Relaxed structures: SnGeSi14

One point defect at a time was put into SnGeSi14: Sn-on-Si antisite (next to 3 Si and 1 Sn); Sn interstitial. The perfect cell has 32 atoms. Its lattice was held, and the atoms relaxed.

SnGeSi14 (F-43m), relaxed in HSE06:
{"group": "F-43m", "cell": {"a": 11.042}, "sites": [["Ge", "4a", 0, 0, 0], ["Si", "16e", 0.1261, 0.1261, 0.1261], ["Si", "16e", 0.1311, 0.1311, 0.6311], ["Si", "24g", 0.0002, 0.25, 0.75], ["Sn", "4b", 0, 0, 0.5]]}

SnGeSi14 (started in F-43m), relaxed in PBEsol:
{"group": "I-4m2", "cell": {"a": 7.799, "c": 11.029}, "sites": [["Ge", "2a", 0, 0, 0], ["Si", "4f", 0, 0.5, 0.5001], ["Si", "8h", 0.25, 0.25, 0.75], ["Si", "8i", 0, 0.2523, 0.1261], ["Si", "8i", 0, 0.2624, 0.6313], ["Sn", "2b", 0, 0, 0.5]]}

SnGeSi14 (started in F-43m), relaxed in r2SCAN:
{"group": "I-4m2", "cell": {"a": 7.812, "c": 11.048}, "sites": [["Ge", "2a", 0, 0, 0], ["Si", "4f", 0, 0.5, 0.5003], ["Si", "8h", 0.2498, 0.2502, 0.75], ["Si", "8i", 0, 0.2521, 0.126], ["Si", "8i", 0, 0.2622, 0.6312], ["Sn", "2b", 0, 0, 0.5]]}

A neutral Sn-on-Si antisite (next to 3 Si and 1 Sn) in SnGeSi14 (F-43m), 32-atom cell, relaxed in HSE06:
32
Lattice="5.5209 -5.5209 0 -5.5209 -5.5209 0 0 0 -11.0417" pbc="T T T"
Sn -0.014 -5.507 -11.014
Si -2.747 -2.774 -11.013
Si 1.391 -1.391 -9.651
Si 1.446 -6.967 -9.595
Si -1.45 -4.071 -9.591
Si 4.128 -4.128 -9.649
Si -0.003 -8.275 -8.284
Si -2.753 -5.5 -8.305
Si 2.754 -5.518 -8.284
Si -0.02 -2.767 -8.305
Si -4.052 -4.06 -6.994
Si -1.461 -1.469 -6.994
Si -1.397 -6.882 -6.942
Si 1.361 -4.124 -6.942
Si 2.681 -2.681 -5.62
Sn 0.079 -0.079 -5.625
Ge -0.001 -5.52 -5.517
Si -2.76 -2.761 -5.517
Si 1.394 -6.915 -4.119
Si -1.392 -4.129 -4.129
Sn 4.079 -4.079 -4.077
Si 1.447 -1.447 -4.075
Si -2.754 -5.525 -2.763
Si 0.004 -2.767 -2.763
Si 0.089 -8.209 -2.664
Si 2.688 -5.61 -2.664
Si -1.442 -6.949 -1.424
Si -4.096 -4.133 -1.363
Si 1.428 -4.079 -1.424
Si -1.388 -1.425 -1.363
Ge 5.52 -5.52 0.001
Si 2.761 -2.761 -0.002

A neutral Sn-on-Si antisite (next to 3 Si and 1 Sn) in SnGeSi14 (F-43m), 32-atom cell, relaxed in PBEsol:
32
Lattice="5.5151 -5.5146 0 -5.5151 -5.5146 0 0 0 -11.0293" pbc="T T T"
Sn -0.021 -5.494 -10.995
Si -2.745 -2.769 -11.007
Ge 0 0 -11.028
Si 1.445 -6.959 -9.584
Si -1.461 -4.054 -9.568
Si 4.123 -4.122 -9.637
Si 1.393 -1.393 -9.642
Si -0.002 -8.268 -8.277
Si -2.752 -5.501 -8.296
Si 2.753 -5.512 -8.277
Si -0.013 -2.762 -8.296
Si -4.047 -4.053 -6.987
Si -1.461 -1.468 -6.987
Si -1.392 -6.874 -6.938
Si 1.36 -4.123 -6.938
Si 2.67 -2.67 -5.628
Sn 0.07 -0.07 -5.613
Ge 0 -5.514 -5.51
Si -2.754 -2.761 -5.511
Si 1.396 -6.91 -4.12
Si -1.391 -4.124 -4.123
Sn 4.056 -4.056 -4.057
Si 1.444 -1.444 -4.066
Si -2.747 -5.52 -2.762
Si 0.006 -2.768 -2.762
Si 0.101 -8.198 -2.657
Si 2.684 -5.616 -2.657
Si -1.439 -6.943 -1.423
Si -4.086 -4.134 -1.362
Si 1.429 -4.076 -1.423
Si -1.381 -1.429 -1.362
Si 2.761 -2.761 -0.003

A neutral Sn-on-Si antisite (next to 3 Si and 1 Sn) in SnGeSi14 (F-43m), 32-atom cell, relaxed in r2SCAN:
32
Lattice="5.5239 -5.5239 0 -5.5239 -5.5239 0 0 0 -11.0478" pbc="T T T"
Sn -0.015 -5.509 -11.018
Si -2.748 -2.776 -11.019
Si 4.131 -4.131 -9.655
Si 1.392 -1.392 -9.658
Si 1.447 -6.971 -9.6
Si -1.453 -4.071 -9.595
Si -0.002 -8.28 -8.289
Si -2.755 -5.503 -8.31
Si 2.756 -5.522 -8.289
Si -0.021 -2.769 -8.31
Si -4.055 -4.062 -6.998
Si -1.461 -1.469 -6.998
Si -1.397 -6.885 -6.945
Si 1.361 -4.127 -6.945
Si 2.681 -2.681 -5.624
Sn 0.078 -0.078 -5.627
Ge -0.001 -5.523 -5.52
Si -2.761 -2.763 -5.521
Si 1.394 -6.918 -4.123
Si -1.391 -4.133 -4.132
Sn 4.079 -4.079 -4.077
Si 1.448 -1.448 -4.077
Si -2.755 -5.529 -2.765
Si 0.005 -2.769 -2.765
Si 0.09 -8.213 -2.664
Si 2.689 -5.614 -2.664
Si -1.442 -6.953 -1.424
Si -4.099 -4.136 -1.363
Si 1.429 -4.082 -1.424
Si -1.388 -1.425 -1.363
Si 2.763 -2.763 -0.003
Ge 0 0 0
